Relaxed structures: LiP

In LiP, one Li atom in 32 (9-fold site) was replaced by Na, Mg or Ca. All runs used one cell of 64 atoms, in which the atoms and the lattice relaxed.

LiP (P21/c), relaxed in r2SCAN:
{"group": "P2_1/c", "cell": {"a": 5.599, "b": 4.948, "c": 10.244, "beta": 117.99}, "sites": [["Li", "4e", 0.2158, 0.6128, 0.8291], ["Li", "4e", 0.2266, 0.1587, 0.0307], ["P", "4e", 0.306, 0.6569, 0.1128], ["P", "4e", 0.3166, 0.1051, 0.7923]]}

LiP (P21/c), relaxed in PBEsol:
{"group": "P2_1/c", "cell": {"a": 5.537, "b": 4.918, "c": 10.123, "beta": 118.26}, "sites": [["Li", "4e", 0.2168, 0.6114, 0.8282], ["Li", "4e", 0.2253, 0.1571, 0.0294], ["P", "4e", 0.2999, 0.6547, 0.1099], ["P", "4e", 0.3162, 0.106, 0.7936]]}

LiP (P21/c), relaxed in r2SCAN+D4:
{"group": "P2_1/c", "cell": {"a": 5.568, "b": 4.928, "c": 10.176, "beta": 117.97}, "sites": [["Li", "4e", 0.216, 0.6124, 0.8289], ["Li", "4e", 0.2258, 0.1584, 0.0303], ["P", "4e", 0.3046, 0.6568, 0.1119], ["P", "4e", 0.3159, 0.1053, 0.7926]]}

LiP (P21/c), relaxed in HSE06:
{"group": "P2_1/c", "cell": {"a": 5.575, "b": 4.917, "c": 10.204, "beta": 118.2}, "sites": [["Li", "4e", 0.2161, 0.6129, 0.8293], ["Li", "4e", 0.2251, 0.1574, 0.0294], ["P", "4e", 0.3042, 0.6553, 0.1121], ["P", "4e", 0.317, 0.1054, 0.7926]]}

LiP (P21/c), relaxed in B3LYP:
{"group": "P2_1/c", "cell": {"a": 5.664, "b": 4.964, "c": 10.439, "beta": 118.27}, "sites": [["Li", "4e", 0.2155, 0.6133, 0.8308], ["Li", "4e", 0.2272, 0.16, 0.0326], ["P", "4e", 0.3076, 0.6578, 0.1133], ["P", "4e", 0.3164, 0.1005, 0.7919]]}

Na substituting for Li (9-fold site) in LiP (P21/c), 1 in 32, relaxed in r2SCAN:
64
Lattice="4.8345 0.0001 -9.0752 6.3817 -0.0131 9.1075 -5.5964 -9.9336 -0.0098" pbc="T T T"
Li 2.824 -3.035 -7.507
P 2.069 -5.453 -7.161
P -0.382 -7.937 -6.404
Li 4.495 -0.576 -6.098
P 1.273 -9.153 -5.582
P 1.263 -4.151 -5.538
Li 1.298 -6.64 -4.809
Li -2.038 -8.223 -4.287
Li 3.524 -8.248 -4.251
Li 3.548 -3.283 -4.262
P 3.644 -0.8 -3.56
P 3.591 -5.737 -3.513
Li 0.37 -9.366 -3.017
Li 0.389 -4.386 -2.971
Li 5.985 -4.426 -2.968
P 5.266 -1.988 -2.651
P -0.352 -6.914 -2.633
P 5.22 -6.946 -2.633
P -2.784 -9.433 -1.989
P 2.73 -9.426 -1.918
P 2.79 -4.451 -1.88
Li 2.072 -1.937 -1.569
Li 7.618 -1.945 -1.553
Li 2.031 -6.874 -1.526
P -1.181 -8.241 -1.042
P 4.336 -8.212 -1.034
P -1.167 -3.258 -1.009
P 4.44 -3.258 -1.017
Li -1.126 -5.754 -0.274
Li 4.486 -5.75 -0.257
Li 4.466 -0.794 -0.256
Li 9.952 -0.804 -0.286
Na -4.514 -9.175 0.15
Li 1.123 -9.153 0.29
Li 1.151 -4.212 0.281
Li 6.735 -4.159 0.314
P 1.166 -6.687 1.046
P 6.785 -6.603 1.091
P 1.196 -1.802 1.088
P 6.78 -1.709 1.051
Li -2.029 -8.014 1.593
Li 3.589 -8.011 1.586
Li 3.586 -3.09 1.586
P 2.832 -5.516 1.909
P 2.853 -0.589 1.935
P 8.441 -0.535 1.908
P 0.377 -7.991 2.668
P 0.387 -3.058 2.715
P 5.988 -3.001 2.692
Li -0.363 -5.542 2.995
Li 5.246 -5.506 3.021
Li 5.237 -0.578 3.025
P 2.045 -9.163 3.516
P 2.049 -4.242 3.56
Li 2.072 -6.688 4.293
Li 2.1 -1.716 4.256
Li 7.707 -1.693 4.286
Li 4.326 -3.282 4.856
P 4.378 -5.753 5.6
P 4.372 -0.797 5.588
Li 1.149 -9.37 6.047
P 6.026 -1.951 6.489
P 3.566 -4.441 7.215
Li 2.831 -6.863 7.531

Na substituting for Li (9-fold site) in LiP (P21/c), 1 in 32, relaxed in PBEsol:
64
Lattice="4.7946 0.0014 -8.958 6.2963 -0.0118 8.9725 -5.5362 -9.8879 -0.0007" pbc="T T T"
Li 2.798 -3.009 -7.403
P 2.068 -5.425 -7.078
P -0.379 -7.892 -6.299
Li 4.463 -0.562 -6.031
P 1.283 -9.117 -5.489
P 1.273 -4.136 -5.442
Li 1.295 -6.609 -4.742
Li -2.018 -8.18 -4.229
Li 3.483 -8.206 -4.196
Li 3.508 -3.265 -4.206
P 3.598 -0.792 -3.55
P 3.537 -5.703 -3.493
Li 0.355 -9.328 -2.98
Li 0.382 -4.375 -2.927
Li 5.915 -4.415 -2.929
P -0.335 -6.878 -2.61
P 5.173 -6.914 -2.615
P 5.223 -1.98 -2.636
P -2.756 -9.386 -1.958
P 2.677 -9.383 -1.888
P 2.752 -4.429 -1.846
Li 2.06 -1.932 -1.554
Li 2.011 -6.845 -1.51
Li 7.544 -1.946 -1.545
P -1.151 -8.196 -1.005
P 4.285 -8.165 -1.008
P -1.135 -3.239 -0.971
P 4.409 -3.235 -0.988
Li -1.111 -5.728 -0.266
Li 4.442 -5.72 -0.258
Li 4.423 -0.785 -0.261
Li 9.847 -0.798 -0.298
Na -4.467 -9.136 0.156
Li 1.103 -9.111 0.285
Li 1.129 -4.199 0.273
Li 6.654 -4.139 0.298
P 1.13 -6.662 1.011
P 6.69 -6.572 1.046
P 1.164 -1.806 1.046
P 6.687 -1.704 1.005
Li -2.014 -7.968 1.577
Li 3.542 -7.964 1.563
Li 3.539 -3.072 1.56
P 2.804 -5.49 1.868
P 2.829 -0.594 1.892
P 8.356 -0.53 1.855
P 0.355 -7.951 2.649
P 0.367 -3.044 2.692
P 5.905 -2.982 2.659
Li -0.359 -5.508 2.953
Li 5.186 -5.465 2.97
Li 5.182 -0.563 2.974
P 2.032 -9.125 3.486
P 2.037 -4.228 3.534
Li 2.045 -6.659 4.236
Li 2.075 -1.71 4.198
Li 7.619 -1.685 4.218
Li 4.267 -3.262 4.783
P 4.302 -5.718 5.492
P 4.3 -0.789 5.484
Li 1.116 -9.334 5.965
P 5.962 -1.942 6.379
P 3.505 -4.422 7.125
Li 2.79 -6.838 7.42

Na substituting for Li (9-fold site) in LiP (P21/c), 1 in 32, relaxed in r2SCAN+D4:
64
Lattice="4.7996 0.0008 -9.0171 6.3549 -0.0133 9.0595 -5.566 -9.8979 -0.0142" pbc="T T T"
Li 2.805 -3.023 -7.461
P 2.059 -5.434 -7.119
P -0.395 -7.907 -6.366
Li 4.463 -0.572 -6.06
P 1.262 -9.117 -5.543
P 1.251 -4.133 -5.501
Li 1.286 -6.616 -4.777
Li -2.031 -8.193 -4.266
Li 3.501 -8.217 -4.222
Li 3.524 -3.27 -4.235
P 3.565 -5.718 -3.494
P 3.621 -0.799 -3.544
Li 0.366 -9.333 -2.998
Li 0.386 -4.371 -2.954
Li 5.951 -4.412 -2.943
P -0.347 -6.886 -2.62
P 5.196 -6.92 -2.613
P 5.241 -1.98 -2.632
P -2.775 -9.398 -1.978
P 2.704 -9.393 -1.9
P 2.768 -4.434 -1.863
Li 2.059 -1.931 -1.557
Li 2.016 -6.851 -1.516
Li 7.573 -1.939 -1.536
P -1.173 -8.214 -1.03
P 4.31 -8.183 -1.019
P -1.159 -3.248 -0.999
P 4.416 -3.247 -1
Li -1.12 -5.734 -0.27
Li 9.898 -0.801 -0.274
Li 4.462 -5.729 -0.248
Li 4.442 -0.791 -0.247
Na -4.491 -9.143 0.146
Li 1.116 -9.12 0.288
Li 1.144 -4.198 0.278
Li 6.699 -4.143 0.316
P 1.158 -6.662 1.037
P 6.744 -1.7 1.049
P 6.748 -6.577 1.085
P 1.189 -1.796 1.073
Li -2.015 -7.984 1.58
Li 3.571 -7.98 1.58
Li 3.569 -3.077 1.58
P 2.824 -5.496 1.899
P 2.843 -0.587 1.923
P 8.407 -0.533 1.901
P 0.367 -7.961 2.658
P 0.379 -3.048 2.701
P 5.948 -2.99 2.685
Li -0.361 -5.522 2.978
Li 5.216 -5.484 3.007
Li 5.208 -0.574 3.012
P 2.036 -9.128 3.5
P 2.042 -4.226 3.549
Li 2.091 -1.71 4.236
Li 2.064 -6.664 4.273
Li 7.667 -1.687 4.271
Li 4.307 -3.269 4.83
P 4.357 -5.733 5.563
P 4.353 -0.796 5.555
Li 1.152 -9.337 6.013
P 6.006 -1.944 6.454
P 3.548 -4.427 7.179
Li 2.821 -6.841 7.489

Na substituting for Li (9-fold site) in LiP (P21/c), 1 in 32, relaxed in HSE06:
64
Lattice="4.8254 0.0016 -9.0281 6.347 -0.0125 9.0481 -5.5763 -9.8808 -0.003" pbc="T T T"
Li 2.827 -3.021 -7.47
P 2.069 -5.425 -7.123
P -0.373 -7.893 -6.364
Li 4.483 -0.574 -6.069
P 1.279 -9.108 -5.545
P 1.267 -4.131 -5.506
Li 1.297 -6.606 -4.774
Li -2.025 -8.174 -4.269
Li 3.54 -3.259 -4.25
Li 3.515 -8.198 -4.236
P 3.634 -0.789 -3.553
P 3.574 -5.698 -3.503
Li 0.374 -9.313 -3.001
Li 0.396 -4.359 -2.958
Li 5.967 -4.4 -2.956
P -0.348 -6.87 -2.62
P 5.198 -6.904 -2.625
P 5.247 -1.975 -2.643
P -2.77 -9.378 -1.974
P 2.716 -9.374 -1.909
P 2.784 -4.423 -1.87
Li 2.065 -1.924 -1.564
Li 7.584 -1.932 -1.55
Li 2.02 -6.833 -1.518
P -1.171 -8.191 -1.032
P 4.316 -8.159 -1.028
P -1.158 -3.234 -1
P 4.427 -3.232 -1.01
Li -1.122 -5.72 -0.263
Li 4.468 -5.713 -0.25
Li 9.91 -0.795 -0.29
Li 4.448 -0.784 -0.248
Na -4.503 -9.134 0.145
Li 1.116 -9.108 0.281
Li 1.146 -4.195 0.27
Li 6.708 -4.139 0.299
P 1.157 -6.657 1.037
P 6.75 -1.704 1.041
P 6.753 -6.571 1.075
P 1.188 -1.801 1.073
Li -2.022 -7.975 1.585
Li 3.576 -7.969 1.573
Li 3.572 -3.077 1.573
P 2.817 -5.489 1.894
P 2.835 -0.591 1.922
P 8.413 -0.533 1.883
P 0.366 -7.949 2.659
P 0.381 -3.046 2.702
P 5.956 -2.985 2.676
Li -0.369 -5.515 2.979
Li 5.217 -5.476 2.999
Li 5.206 -0.576 3.004
P 2.032 -9.12 3.492
P 2.039 -4.227 3.547
Li 2.085 -1.712 4.238
Li 2.057 -6.657 4.275
Li 7.671 -1.687 4.261
Li 4.303 -3.259 4.817
P 4.346 -0.788 5.549
P 4.351 -5.714 5.557
Li 1.141 -9.316 6.006
P 5.997 -1.937 6.443
P 3.545 -4.417 7.175
Li 2.807 -6.823 7.486

Na substituting for Li (9-fold site) in LiP (P21/c), 1 in 32, relaxed in B3LYP:
64
Lattice="4.9185 0.0037 -9.245 6.4274 -0.0179 9.2432 -5.6602 -9.9662 0.0119" pbc="T T T"
Li 2.894 -3.051 -7.655
P 2.115 -5.45 -7.281
P -0.361 -7.944 -6.516
Li 4.562 -0.583 -6.202
P 1.304 -9.169 -5.683
P 1.287 -4.151 -5.644
Li 1.332 -6.646 -4.908
Li -2.045 -8.253 -4.336
Li 3.571 -8.281 -4.312
Li 3.607 -3.298 -4.338
P 3.652 -5.761 -3.571
P 3.709 -0.807 -3.624
Li 0.401 -9.389 -3.076
Li 0.414 -4.391 -3.033
Li 6.074 -4.436 -3.05
P -0.351 -6.953 -2.663
P 5.291 -6.99 -2.685
P 5.332 -2.017 -2.701
P -2.811 -9.482 -2.009
P 2.765 -9.482 -1.96
P 2.825 -4.483 -1.925
Li 7.687 -1.952 -1.603
Li 2.095 -1.944 -1.607
Li 2.049 -6.888 -1.534
P -1.201 -8.275 -1.057
P 4.377 -8.241 -1.071
P 4.482 -3.274 -1.054
P -1.188 -3.269 -1.026
Li -1.131 -5.778 -0.288
Li 4.535 -5.772 -0.288
Li 4.512 -0.804 -0.28
Li 10.034 -0.812 -0.34
Na -4.576 -9.208 0.155
Li 1.126 -9.177 0.318
Li 1.171 -4.215 0.302
Li 6.805 -4.167 0.32
P 1.183 -6.701 1.075
P 6.872 -6.624 1.097
P 1.218 -1.806 1.121
P 6.863 -1.711 1.062
Li -2.053 -8.051 1.635
Li 3.636 -8.04 1.606
Li 3.628 -3.105 1.601
P 2.861 -5.52 1.939
P 8.538 -0.525 1.914
P 2.877 -0.576 1.97
P 0.369 -7.999 2.714
P 6.047 -2.994 2.72
P 0.388 -3.054 2.767
Li -0.388 -5.562 3.054
Li 5.297 -5.531 3.058
Li 5.274 -0.591 3.074
P 2.049 -9.186 3.556
P 2.06 -4.256 3.613
Li 2.085 -6.703 4.345
Li 2.124 -1.716 4.3
Li 7.8 -1.693 4.307
Li 4.357 -3.306 4.946
P 4.424 -5.779 5.691
P 4.421 -0.812 5.682
Li 1.159 -9.401 6.122
P 6.078 -1.983 6.588
P 3.59 -4.478 7.328
Li 2.838 -6.875 7.66

Mg substituting for Li (9-fold site) in LiP (P21/c), 1 in 32, relaxed in r2SCAN:
64
Lattice="4.8318 0.0063 -9.0107 6.3853 0.0158 9.0469 -5.6286 -9.9291 -0.0218" pbc="T T T"
Li 2.795 -3.049 -7.477
P 2.077 -5.481 -7.129
P -0.456 -7.973 -6.408
Li 4.415 -0.574 -5.99
P 1.215 -9.129 -5.512
P 1.238 -4.185 -5.525
Li 1.312 -6.643 -4.777
Li 6.89 -1.676 -4.736
Li -2.1 -8.237 -4.23
Li 3.53 -8.228 -4.218
Li 3.506 -3.289 -4.196
P 3.601 -5.766 -3.469
P 3.562 -0.791 -3.456
Li 0.359 -9.367 -2.959
Li 0.38 -4.405 -2.966
Li 5.985 -4.389 -2.966
P -0.372 -6.935 -2.641
P 5.27 -6.935 -2.604
P 5.237 -1.953 -2.614
P -2.888 -9.353 -1.89
P 2.751 -9.42 -1.868
P 2.766 -4.453 -1.871
Li 2.036 -1.937 -1.572
Li 1.996 -6.879 -1.534
Li 7.611 -1.915 -1.536
P -1.203 -8.214 -1.013
P 4.42 -8.23 -0.992
P -1.179 -3.272 -1.029
P 4.426 -3.27 -1.005
Li -1.13 -5.742 -0.291
Li 4.479 -5.746 -0.271
Li 4.523 -0.786 -0.295
Li 9.967 -0.827 -0.263
Mg -4.529 -9.134 0.207
Li 1.102 -9.124 0.299
Li 1.108 -4.174 0.267
Li 6.723 -4.147 0.283
P 1.17 -6.643 1.021
P 6.78 -6.62 1.046
P 1.188 -1.698 1.008
P 6.786 -1.685 1.042
Li 3.59 -3.029 1.53
Li -1.979 -7.975 1.575
Li 3.522 -7.979 1.56
P 2.825 -5.452 1.886
P 2.849 -0.475 1.891
P 8.45 -0.51 1.911
P 0.361 -7.942 2.642
P 0.338 -2.972 2.626
P 5.962 -2.989 2.65
Li -0.371 -5.513 2.995
Li 5.194 -5.506 3
Li 5.246 -0.539 2.985
P 2.017 -9.126 3.499
P 2.005 -4.139 3.492
Li 2.082 -6.625 4.224
Li 7.673 -1.684 4.253
Li 4.317 -3.249 4.805
P 4.353 -5.729 5.538
P 4.381 -0.771 5.54
Li 1.131 -9.36 5.98
P 6.044 -1.952 6.419
P 3.531 -4.418 7.143
Li 2.803 -6.81 7.437

Mg substituting for Li (9-fold site) in LiP (P21/c), 1 in 32, relaxed in PBEsol:
64
Lattice="4.7987 0.0078 -8.9017 6.2868 0.0119 8.9081 -5.5605 -9.8854 -0.004" pbc="T T T"
Li 2.77 -3.028 -7.376
P 2.08 -5.463 -7.051
P -0.437 -7.943 -6.297
Li 4.399 -0.566 -5.938
P 1.24 -9.101 -5.417
P 1.255 -4.173 -5.43
Li 1.305 -6.621 -4.702
Li 6.822 -1.683 -4.678
Li -2.057 -8.191 -4.188
Li 3.5 -8.183 -4.186
Li 3.483 -3.265 -4.173
P 3.549 -5.726 -3.458
P 3.519 -0.782 -3.458
Li 0.345 -9.33 -2.917
Li 0.372 -4.385 -2.921
Li 5.911 -4.375 -2.937
P -0.352 -6.892 -2.613
P 5.22 -6.893 -2.598
P 5.192 -1.938 -2.606
P -2.843 -9.305 -1.864
P 2.71 -9.367 -1.84
P 2.732 -4.422 -1.841
Li 2.034 -1.926 -1.556
Li 1.988 -6.847 -1.521
Li 7.537 -1.909 -1.536
P -1.168 -8.169 -0.971
P 4.371 -8.179 -0.973
P -1.141 -3.247 -0.984
P 4.396 -3.243 -0.978
Li -1.114 -5.709 -0.264
Li 4.427 -5.711 -0.261
Li 4.458 -0.773 -0.283
Li 9.861 -0.815 -0.268
Mg -4.47 -9.104 0.21
Li 1.101 -4.169 0.248
Li 6.648 -4.133 0.249
Li 1.088 -9.092 0.278
P 1.13 -6.627 0.985
P 6.677 -6.591 1
P 1.144 -1.716 0.977
P 6.684 -1.687 0.986
Li 3.472 -7.947 1.536
Li 3.534 -3.019 1.512
Li -1.974 -7.943 1.569
P 2.797 -5.445 1.839
P 2.817 -0.5 1.849
P 8.354 -0.519 1.85
P 0.342 -7.92 2.624
P 0.318 -2.983 2.616
P 5.877 -2.985 2.612
Li -0.364 -5.489 2.949
Li 5.14 -5.477 2.945
Li 5.19 -0.535 2.928
P 2.007 -9.099 3.472
P 1.998 -4.142 3.467
Li 2.044 -6.611 4.181
Li 7.574 -1.684 4.19
Li 4.254 -3.232 4.715
P 4.272 -5.697 5.432
P 4.296 -0.764 5.43
Li 1.089 -9.323 5.907
P 5.963 -1.931 6.308
P 3.47 -4.388 7.052
Li 2.767 -6.784 7.34

Mg substituting for Li (9-fold site) in LiP (P21/c), 1 in 32, relaxed in HSE06:
64
Lattice="4.8242 0.0112 -8.9764 6.3346 0.0086 8.9907 -5.5973 -9.8838 -0.0044" pbc="T T T"
Li 2.794 -3.026 -7.442
P 2.078 -5.452 -7.106
P -0.442 -7.931 -6.36
Li 4.398 -0.567 -5.963
P 1.224 -9.095 -5.481
P 1.248 -4.17 -5.502
Li 1.317 -6.614 -4.743
Li 6.861 -1.673 -4.709
Li -2.081 -8.194 -4.209
Li 3.514 -8.187 -4.208
Li 3.492 -3.27 -4.19
P 3.587 -5.733 -3.46
P 3.549 -0.785 -3.448
Li 0.387 -4.38 -2.96
Li 5.964 -4.369 -2.966
Li 0.366 -9.324 -2.938
P -0.36 -6.907 -2.622
P 5.25 -6.907 -2.603
P 5.22 -1.95 -2.609
P 2.741 -9.379 -1.854
P -2.866 -9.319 -1.874
P 2.755 -4.437 -1.864
Li 2.031 -1.931 -1.565
Li 1.983 -6.842 -1.519
Li 7.574 -1.906 -1.534
P -1.193 -8.172 -0.999
P 4.396 -8.183 -0.992
P 4.41 -3.253 -1.003
P -1.164 -3.249 -1.016
Li -1.117 -5.711 -0.274
Li 4.46 -5.714 -0.261
Li 4.504 -0.782 -0.289
Li 9.917 -0.821 -0.27
Mg -4.506 -9.099 0.21
Li 1.092 -9.085 0.293
Li 1.105 -4.163 0.253
Li 6.691 -4.13 0.258
P 1.154 -6.618 1.018
P 6.729 -6.597 1.038
P 1.178 -1.703 1.004
P 6.741 -1.684 1.023
Li 3.575 -3.021 1.515
Li -1.968 -7.94 1.571
Li 3.503 -7.943 1.55
P 2.808 -5.425 1.873
P 2.831 -0.477 1.874
P 8.403 -0.506 1.881
P 0.354 -7.904 2.637
P 0.329 -2.958 2.62
P 5.924 -2.975 2.63
Li -0.376 -5.488 2.988
Li 5.157 -5.481 2.986
Li 5.212 -0.538 2.964
P 2.009 -9.091 3.483
P 1.993 -4.128 3.476
Li 2.069 -6.601 4.209
Li 7.628 -1.683 4.224
Li 4.279 -3.235 4.766
P 4.325 -5.702 5.505
P 4.347 -0.771 5.507
Li 1.116 -9.322 5.942
P 6.006 -1.948 6.375
P 3.506 -4.401 7.104
Li 2.78 -6.784 7.399

Ca substituting for Li (9-fold site) in LiP (P21/c), 1 in 32, relaxed in r2SCAN:
64
Lattice="4.8279 0.0195 -9.0647 6.4259 -0.0189 9.1254 -5.6276 -9.9793 -0.0087" pbc="T T T"
Li 2.835 -3.04 -7.488
P 2.086 -5.459 -7.121
P -0.444 -7.965 -6.412
Li 4.45 -0.608 -6.044
P 1.236 -9.167 -5.572
P 1.24 -4.145 -5.534
Li 1.306 -6.638 -4.794
Li -2.064 -8.252 -4.289
Li 3.518 -8.274 -4.205
Li 3.515 -3.321 -4.229
P 3.645 -0.827 -3.551
P 3.611 -5.781 -3.482
Li 0.335 -9.4 -2.991
Li 0.397 -4.383 -2.958
Li 5.99 -4.44 -2.952
P 5.254 -7.003 -2.577
P -0.368 -6.943 -2.607
P 5.272 -2.004 -2.62
P -2.828 -9.467 -2.021
P 2.676 -9.469 -1.922
P 2.781 -4.495 -1.876
Li 2.111 -1.985 -1.621
Li 7.58 -1.947 -1.563
Li 1.99 -6.894 -1.498
P -1.239 -8.282 -1.029
P 4.293 -8.257 -1.01
P -1.187 -3.272 -1.005
P 4.437 -3.285 -1.004
Li -1.144 -5.765 -0.27
Li 4.521 -0.809 -0.263
Li 9.774 -0.826 -0.316
Li 4.499 -5.779 -0.248
Ca -4.534 -9.22 0.165
Li 1.112 -9.179 0.331
Li 1.163 -4.239 0.288
Li 6.754 -4.145 0.336
P 1.172 -6.699 1.072
P 1.247 -1.841 1.126
P 6.815 -1.697 1.078
P 6.81 -6.584 1.151
Li 3.564 -8.024 1.608
Li 3.635 -3.115 1.578
Li -1.949 -8.01 1.669
P 2.85 -5.515 1.932
P 8.5 -0.53 1.934
P 2.904 -0.565 1.95
P 0.385 -8.005 2.69
P 0.381 -3.064 2.74
P 5.999 -2.999 2.7
Li -0.351 -5.568 3.036
Li 5.278 -0.571 3.037
Li 5.242 -5.511 3.051
P 2.067 -9.186 3.521
P 2.056 -4.25 3.579
Li 2.098 -6.702 4.289
Li 2.106 -1.725 4.28
Li 7.741 -1.696 4.288
Li 4.357 -3.287 4.879
P 4.418 -5.778 5.621
P 4.434 -0.81 5.61
Li 1.166 -9.408 5.973
P 6.095 -1.937 6.551
P 3.586 -4.441 7.214
Li 2.858 -6.832 7.457

Ca substituting for Li (9-fold site) in LiP (P21/c), 1 in 32, relaxed in PBEsol:
64
Lattice="4.7993 0.0228 -8.9455 6.32 -0.0131 8.9693 -5.5686 -9.9319 0.0088" pbc="T T T"
Li 2.807 -3.014 -7.379
P 2.086 -5.435 -7.039
P -0.427 -7.931 -6.302
Li 4.432 -0.59 -5.993
P 1.26 -9.135 -5.481
P 1.261 -4.134 -5.43
Li 1.289 -6.615 -4.712
Li -2.031 -8.204 -4.232
Li 3.484 -8.221 -4.176
Li 3.486 -3.291 -4.185
P 3.552 -5.738 -3.465
P 3.595 -0.809 -3.547
Li 0.311 -9.357 -2.954
Li 0.388 -4.368 -2.913
Li 5.915 -4.417 -2.916
P -0.353 -6.894 -2.584
P 5.198 -6.95 -2.569
P 5.225 -1.98 -2.617
P -2.799 -9.408 -1.977
P 2.626 -9.407 -1.9
P 2.746 -4.456 -1.839
Li 2.097 -1.967 -1.585
Li 7.511 -1.928 -1.556
Li 1.977 -6.857 -1.493
P -1.21 -8.228 -0.984
P 4.244 -8.207 -0.992
P 4.407 -3.252 -0.977
P -1.147 -3.249 -0.964
Li 4.452 -0.788 -0.258
Li 9.702 -0.809 -0.325
Li -1.133 -5.73 -0.247
Li 4.446 -5.741 -0.24
Ca -4.476 -9.176 0.181
Li 1.086 -9.137 0.297
Li 1.137 -4.228 0.259
Li 6.671 -4.122 0.288
P 1.119 -6.676 1.029
P 6.702 -1.689 1.014
P 6.693 -6.544 1.088
P 1.188 -1.843 1.07
Li 3.507 -7.987 1.568
Li 3.571 -3.102 1.553
Li -1.941 -7.965 1.651
P 2.805 -5.501 1.878
P 2.867 -0.594 1.891
P 8.391 -0.531 1.862
P 0.365 -7.973 2.674
P 0.354 -3.058 2.713
P 5.911 -2.989 2.654
Li -0.348 -5.535 2.988
Li 5.171 -5.47 2.986
Li 5.223 -0.553 2.968
P 2.052 -9.15 3.492
P 2.04 -4.235 3.541
Li 2.056 -6.674 4.247
Li 2.07 -1.722 4.226
Li 7.626 -1.689 4.23
Li 4.292 -3.259 4.774
P 4.32 -5.733 5.495
P 4.341 -0.794 5.48
Li 1.109 -9.361 5.899
P 6.008 -1.912 6.413
P 3.511 -4.402 7.108
Li 2.802 -6.794 7.359

Ca substituting for Li (9-fold site) in LiP (P21/c), 1 in 32, relaxed in r2SCAN+D4:
64
Lattice="4.8003 0.0176 -9.0058 6.3901 -0.0173 9.0667 -5.5956 -9.9411 -0.0108" pbc="T T T"
Li 2.815 -3.025 -7.439
P 2.079 -5.437 -7.08
P -0.447 -7.933 -6.368
Li 4.43 -0.606 -6.012
P 1.235 -9.135 -5.534
P 1.237 -4.13 -5.49
Li 1.299 -6.615 -4.76
Li -2.057 -8.222 -4.266
Li 3.496 -8.242 -4.186
Li 3.495 -3.307 -4.207
P 3.585 -5.758 -3.47
P 3.622 -0.825 -3.54
Li 0.326 -9.368 -2.978
Li 0.392 -4.371 -2.939
Li 5.954 -4.429 -2.927
P 5.227 -6.977 -2.562
P -0.365 -6.917 -2.595
P 5.249 -1.997 -2.608
P -2.815 -9.436 -2.011
P 2.651 -9.433 -1.911
P 2.761 -4.477 -1.864
Li 2.102 -1.98 -1.601
Li 1.98 -6.867 -1.49
Li 7.541 -1.942 -1.549
P -1.23 -8.252 -1.016
P 4.264 -8.222 -0.997
P -1.171 -3.261 -0.992
P 4.418 -3.272 -0.99
Li -1.134 -5.743 -0.263
Li 4.5 -0.805 -0.258
Li 9.731 -0.822 -0.316
Li 4.478 -5.754 -0.242
Ca -4.51 -9.183 0.162
Li 1.105 -9.144 0.322
Li 1.155 -4.227 0.277
Li 6.713 -4.127 0.329
P 1.158 -6.674 1.059
P 6.767 -6.554 1.135
P 1.233 -1.839 1.108
P 6.773 -1.689 1.063
Li 3.543 -7.99 1.599
Li 3.613 -3.102 1.569
Li -1.94 -7.977 1.654
P 2.839 -5.495 1.914
P 2.893 -0.567 1.931
P 8.458 -0.526 1.917
P 0.379 -7.976 2.678
P 0.375 -3.057 2.724
P 5.961 -2.986 2.685
Li -0.347 -5.545 3.013
Li 5.213 -5.484 3.031
Li 5.252 -0.564 3.016
P 2.062 -9.154 3.506
P 2.052 -4.237 3.564
Li 2.086 -6.679 4.271
Li 2.099 -1.721 4.255
Li 7.698 -1.69 4.27
Li 4.332 -3.272 4.841
P 4.386 -5.753 5.575
P 4.405 -0.805 5.566
Li 1.156 -9.374 5.937
P 6.068 -1.928 6.503
P 3.563 -4.422 7.171
Li 2.844 -6.806 7.416

Ca substituting for Li (9-fold site) in LiP (P21/c), 1 in 32, relaxed in HSE06:
64
Lattice="4.8272 0.0258 -9.024 6.3809 -0.0204 9.061 -5.6092 -9.9285 0.0078" pbc="T T T"
Li 2.84 -3.017 -7.45
P 2.089 -5.424 -7.087
P -0.429 -7.92 -6.37
Li 4.45 -0.605 -6.018
P 1.249 -9.12 -5.536
P 1.254 -4.124 -5.498
Li 1.315 -6.603 -4.755
Li -2.051 -8.202 -4.267
Li 3.506 -8.223 -4.198
Li 3.507 -3.296 -4.221
P 3.596 -5.742 -3.475
P 3.633 -0.814 -3.546
Li 0.333 -9.346 -2.982
Li 0.403 -4.354 -2.945
Li 5.969 -4.412 -2.943
P 5.23 -6.963 -2.567
P -0.362 -6.902 -2.594
P 5.256 -1.992 -2.618
P -2.811 -9.415 -1.998
P 2.653 -9.421 -1.919
P 2.773 -4.471 -1.868
Li 2.115 -1.978 -1.616
Li 7.546 -1.934 -1.564
Li 1.977 -6.851 -1.482
P -1.224 -8.226 -1.015
P 4.259 -8.198 -1.006
P 4.425 -3.26 -1
P -1.171 -3.245 -0.988
Li -1.14 -5.728 -0.25
Li 4.502 -0.796 -0.261
Li 9.72 -0.813 -0.33
Li 4.481 -5.74 -0.237
Ca -4.536 -9.188 0.167
Li 1.094 -9.133 0.319
Li 1.154 -4.224 0.268
Li 6.718 -4.125 0.309
P 1.15 -6.667 1.065
P 6.768 -6.552 1.129
P 1.234 -1.846 1.118
P 6.774 -1.691 1.053
Li 3.543 -7.98 1.594
Li 3.617 -3.103 1.559
Li -1.951 -7.966 1.664
P 2.829 -5.489 1.915
P 2.887 -0.568 1.93
P 8.459 -0.526 1.901
P 0.378 -7.965 2.684
P 0.379 -3.053 2.735
P 5.971 -2.982 2.675
Li -0.356 -5.539 3.024
Li 5.214 -5.481 3.027
Li 5.252 -0.567 3.008
P 2.059 -9.143 3.505
P 2.053 -4.236 3.567
Li 2.084 -6.671 4.281
Li 2.1 -1.72 4.265
Li 7.703 -1.69 4.264
Li 4.327 -3.265 4.833
P 4.378 -5.739 5.579
P 4.401 -0.801 5.563
Li 1.146 -9.354 5.929
P 6.06 -1.922 6.506
P 3.558 -4.418 7.174
Li 2.825 -6.794 7.427
